Relaxed structures: MoSi7C8

A uniaxial stress strained MoSi7C8 along [0001]. Positive strain is tensile. Indices refer to the conventional cell of the ordered crystal (R3m). The atoms and the rest of the lattice relaxed, so that the only stress is the imposed one.

MoSi7C8 (R3m), -0.5% uniaxial strain along [0001], relaxed in r2SCAN:
{"group": "R3m", "cell": {"a": 3.089, "c": 61.617}, "sites": [["C", "3a", 0, 0, 0.0348], ["C", "3a", 0, 0, 0.1567], ["C", "3a", 0, 0, 0.2785], ["C", "3a", 0, 0, 0.4493], ["C", "3a", 0, 0, 0.5306], ["C", "3a", 0, 0, 0.6524], ["C", "3a", 0, 0, 0.7421], ["C", "3a", 0, 0, 0.9046], ["Mo", "3a", 0, 0, 0.0006], ["Si", "3a", 0, 0, 0.126], ["Si", "3a", 0, 0, 0.2479], ["Si", "3a", 0, 0, 0.4187], ["Si", "3a", 0, 0, 0.5], ["Si", "3a", 0, 0, 0.6218], ["Si", "3a", 0, 0, 0.7112], ["Si", "3a", 0, 0, 0.8739]]}

MoSi7C8 (R3m), -0.5% uniaxial strain along [0001], relaxed in PBEsol:
{"group": "R3m", "cell": {"a": 3.086, "c": 61.571}, "sites": [["C", "3a", 0, 0, 0.0954], ["C", "3a", 0, 0, 0.258], ["C", "3a", 0, 0, 0.3475], ["C", "3a", 0, 0, 0.4694], ["C", "3a", 0, 0, 0.5508], ["C", "3a", 0, 0, 0.7214], ["C", "3a", 0, 0, 0.8433], ["C", "3a", 0, 0, 0.9654], ["Mo", "3a", 0, 0, 0.9993], ["Si", "3a", 0, 0, 0.1261], ["Si", "3a", 0, 0, 0.2889], ["Si", "3a", 0, 0, 0.3781], ["Si", "3a", 0, 0, 0.5], ["Si", "3a", 0, 0, 0.5814], ["Si", "3a", 0, 0, 0.7521], ["Si", "3a", 0, 0, 0.874]]}

MoSi7C8 (R3m), +0.5% uniaxial strain along [0001], relaxed in r2SCAN:
{"group": "R3m", "cell": {"a": 3.086, "c": 62.236}, "sites": [["C", "3a", 0, 0, 0.0347], ["C", "3a", 0, 0, 0.1567], ["C", "3a", 0, 0, 0.2785], ["C", "3a", 0, 0, 0.4493], ["C", "3a", 0, 0, 0.5306], ["C", "3a", 0, 0, 0.6523], ["C", "3a", 0, 0, 0.7421], ["C", "3a", 0, 0, 0.9045], ["Mo", "3a", 0, 0, 0.0006], ["Si", "3a", 0, 0, 0.1261], ["Si", "3a", 0, 0, 0.2479], ["Si", "3a", 0, 0, 0.4187], ["Si", "3a", 0, 0, 0.5], ["Si", "3a", 0, 0, 0.6218], ["Si", "3a", 0, 0, 0.7113], ["Si", "3a", 0, 0, 0.874]]}

MoSi7C8 (R3m), +0.5% uniaxial strain along [0001], relaxed in PBEsol:
{"group": "R3m", "cell": {"a": 3.082, "c": 62.19}, "sites": [["C", "3a", 0, 0, 0.0954], ["C", "3a", 0, 0, 0.2581], ["C", "3a", 0, 0, 0.3476], ["C", "3a", 0, 0, 0.4694], ["C", "3a", 0, 0, 0.5508], ["C", "3a", 0, 0, 0.7215], ["C", "3a", 0, 0, 0.8433], ["C", "3a", 0, 0, 0.9655], ["Mo", "3a", 0, 0, 0.9992], ["Si", "3a", 0, 0, 0.126], ["Si", "3a", 0, 0, 0.2888], ["Si", "3a", 0, 0, 0.3781], ["Si", "3a", 0, 0, 0.5], ["Si", "3a", 0, 0, 0.5814], ["Si", "3a", 0, 0, 0.752], ["Si", "3a", 0, 0, 0.874]]}

MoSi7C8 (R3m), +1% uniaxial strain along [0001], relaxed in r2SCAN:
{"group": "R3m", "cell": {"a": 3.084, "c": 62.546}, "sites": [["C", "3a", 0, 0, 0.0347], ["C", "3a", 0, 0, 0.1567], ["C", "3a", 0, 0, 0.2784], ["C", "3a", 0, 0, 0.4493], ["C", "3a", 0, 0, 0.5306], ["C", "3a", 0, 0, 0.6523], ["C", "3a", 0, 0, 0.7421], ["C", "3a", 0, 0, 0.9045], ["Mo", "3a", 0, 0, 0.0007], ["Si", "3a", 0, 0, 0.1261], ["Si", "3a", 0, 0, 0.2479], ["Si", "3a", 0, 0, 0.4187], ["Si", "3a", 0, 0, 0.5], ["Si", "3a", 0, 0, 0.6218], ["Si", "3a", 0, 0, 0.7113], ["Si", "3a", 0, 0, 0.874]]}

MoSi7C8 (R3m), +1% uniaxial strain along [0001], relaxed in PBEsol:
{"group": "R3m", "cell": {"a": 3.08, "c": 62.499}, "sites": [["C", "3a", 0, 0, 0.0345], ["C", "3a", 0, 0, 0.1566], ["C", "3a", 0, 0, 0.2785], ["C", "3a", 0, 0, 0.4492], ["C", "3a", 0, 0, 0.5306], ["C", "3a", 0, 0, 0.6524], ["C", "3a", 0, 0, 0.7419], ["C", "3a", 0, 0, 0.9045], ["Mo", "3a", 0, 0, 0.0008], ["Si", "3a", 0, 0, 0.126], ["Si", "3a", 0, 0, 0.248], ["Si", "3a", 0, 0, 0.4187], ["Si", "3a", 0, 0, 0.5], ["Si", "3a", 0, 0, 0.6219], ["Si", "3a", 0, 0, 0.7112], ["Si", "3a", 0, 0, 0.874]]}

MoSi7C8 (R3m), +1% uniaxial strain along [0001], other dimensions held, relaxed in r2SCAN:
{"group": "R3m", "cell": {"a": 3.087, "c": 62.546}, "sites": [["C", "3a", 0, 0, 0.0347], ["C", "3a", 0, 0, 0.1567], ["C", "3a", 0, 0, 0.2784], ["C", "3a", 0, 0, 0.4493], ["C", "3a", 0, 0, 0.5306], ["C", "3a", 0, 0, 0.6523], ["C", "3a", 0, 0, 0.7421], ["C", "3a", 0, 0, 0.9045], ["Mo", "3a", 0, 0, 0.0006], ["Si", "3a", 0, 0, 0.1261], ["Si", "3a", 0, 0, 0.2479], ["Si", "3a", 0, 0, 0.4187], ["Si", "3a", 0, 0, 0.5], ["Si", "3a", 0, 0, 0.6218], ["Si", "3a", 0, 0, 0.7113], ["Si", "3a", 0, 0, 0.874]]}

MoSi7C8 (R3m), +1% uniaxial strain along [0001], other dimensions held, relaxed in PBEsol:
{"group": "R3m", "cell": {"a": 3.084, "c": 62.499}, "sites": [["C", "3a", 0, 0, 0.0345], ["C", "3a", 0, 0, 0.1567], ["C", "3a", 0, 0, 0.2785], ["C", "3a", 0, 0, 0.4492], ["C", "3a", 0, 0, 0.5306], ["C", "3a", 0, 0, 0.6524], ["C", "3a", 0, 0, 0.7419], ["C", "3a", 0, 0, 0.9046], ["Mo", "3a", 0, 0, 0.0008], ["Si", "3a", 0, 0, 0.126], ["Si", "3a", 0, 0, 0.248], ["Si", "3a", 0, 0, 0.4187], ["Si", "3a", 0, 0, 0.5], ["Si", "3a", 0, 0, 0.6219], ["Si", "3a", 0, 0, 0.7112], ["Si", "3a", 0, 0, 0.874]]}
